Relaxed structures: YAgSn2S4

In YAgSn2S4, a fraction x of the Sn atoms was replaced by Pb. Every composition used one cell of 8 atoms with 2 of these sites, and the atoms and the lattice relaxed.

YAgSn2S4 (P2/m), relaxed in PBEsol (VASP):
{"group": "P2/m", "cell": {"a": 6.721, "b": 3.965, "c": 7.071, "beta": 109.44}, "sites": [["Ag", "1a", 0, 0, 0], ["S", "2m", 0.2617, 0, 0.7646], ["S", "2n", 0.247, 0.5, 0.2329], ["Sn", "1f", 0, 0.5, 0.5], ["Sn", "1g", 0.5, 0, 0.5], ["Y", "1e", 0.5, 0.5, 0]]}

YAgSn2S4 (P2/m), relaxed in BEEF-vdW (VASP):
{"group": "P2/m", "cell": {"a": 6.969, "b": 4.07, "c": 7.168, "beta": 109.13}, "sites": [["Ag", "1a", 0, 0, 0], ["S", "2m", 0.2664, 0, 0.767], ["S", "2n", 0.2545, 0.5, 0.2359], ["Sn", "1f", 0, 0.5, 0.5], ["Sn", "1g", 0.5, 0, 0.5], ["Y", "1e", 0.5, 0.5, 0]]}

YAgSnPbS4 (P2/m), relaxed in PBEsol (VASP):
{"group": "P2/m", "cell": {"a": 6.792, "b": 3.988, "c": 7.089, "beta": 109.46}, "sites": [["Ag", "1a", 0, 0, 0], ["Pb", "1f", 0, 0.5, 0.5], ["S", "2m", 0.2664, 0, 0.7682], ["S", "2n", 0.2494, 0.5, 0.2309], ["Sn", "1g", 0.5, 0, 0.5], ["Y", "1e", 0.5, 0.5, 0]]}

YAgSnPbS4 (P2/m), relaxed in BEEF-vdW (VASP):
{"group": "P2/m", "cell": {"a": 7.037, "b": 4.088, "c": 7.19, "beta": 109.11}, "sites": [["Ag", "1a", 0, 0, 0], ["Pb", "1f", 0, 0.5, 0.5], ["S", "2m", 0.2703, 0, 0.7699], ["S", "2n", 0.257, 0.5, 0.2343], ["Sn", "1g", 0.5, 0, 0.5], ["Y", "1e", 0.5, 0.5, 0]]}

YAgPb2S4 (P2/m), relaxed in PBEsol (VASP):
{"group": "P2/m", "cell": {"a": 6.843, "b": 4.008, "c": 7.112, "beta": 109.46}, "sites": [["Ag", "1a", 0, 0, 0], ["Pb", "1f", 0, 0.5, 0.5], ["Pb", "1g", 0.5, 0, 0.5], ["S", "2m", 0.2631, 0, 0.7719], ["S", "2n", 0.2433, 0.5, 0.2242], ["Y", "1e", 0.5, 0.5, 0]]}
